Triclinic FeS6F2 from first principles

The starting structure is a calculated one from the Alexandria database (agm005775287).

The geometry is from r2SCAN+rVV10 (VASP, 520 eV cutoff) under symmetry constraints. Single-point runs followed with the hybrid HSE06 (VASP) and MS0 (VASP). Values from rev-vdW-DF2 (VASP) follow a separate relaxation.

Computing times, on virtual CPUs of a shared Intel Xeon server
Method | k-points | One run
r2SCAN+rVV10 (VASP) | 7×4×4 | 4 min on 16 CPUs
rev-vdW-DF2 (VASP) | 7×4×4 | 3.2 min on 12 CPUs
MS0 (VASP) | 7×4×4 | 7.1 min on 6 CPUs
r2SCAN+rVV10 (VASP, second run) | 7×4×4 | 12 min on 6 CPUs
r2SCAN0 (VASP) | 4×2×2 | 3.3 min on 12 CPUs
HSE06 (VASP) | 4×2×2 | 3.5 min on 12 CPUs
One run is the wall time to compute the 9-atom cell from scratch, at fixed geometry with those k-points, plus any analysis of its bands, orbitals and charges, which differs between methods.

The formation energy's elemental references include the S8 molecule. MS0 is the first meta-GGA “made simple”. MS0 typically makes a semiconductor's gap 0.6 eV too narrow. The spins were started parallel.

The crystal is triclinic, P-1 (No. 2), with a = 3.650 Å, b = 6.685 Å, c = 6.976 Å, α = 77.6°, β = 84.4°, γ = 84.3°. Its sites are F 2i (0.566, 0.154, 0.072); S 2i (0.057, 0.757, 0.574), 2i (0.142, 0.264, 0.692), 2i (0.169, 0.483, 0.233); Fe 1a (0, 0, 0). Fe has 4 F at 1.89 to 2.53 and 2 S at 2.52 Å.

Property | r2SCAN+rVV10 | HSE06 | rev-vdW-DF2 | MS0
Band gap (eV) | 1.24 | 2.51 | 0.71 | 1.89
Formation energy (eV/atom) | −0.717 | n/a | −0.611 | n/a
Spin moment per atom (μB) | 0.44 | 0.44 | 0.44 | 0.44
Volume per atom (Å³) | 18.33 | n/a | 18.65 | n/a
Harmonic-mean electron mass (m_e) | 1.411 | n/a | 2.568 | n/a

In r2SCAN+rVV10 the valence edge is mainly Fe d; the conduction edge is mainly S p and Fe d. r2SCAN0 typically makes a semiconductor's gap 0.7 eV too wide. The hybrid r2SCAN0 in the program VASP disagrees on the band gap, giving 3.41 eV.

In r2SCAN+rVV10 an antiparallel order lies 11 meV per Fe atom lower and has a gap of 1.26 eV.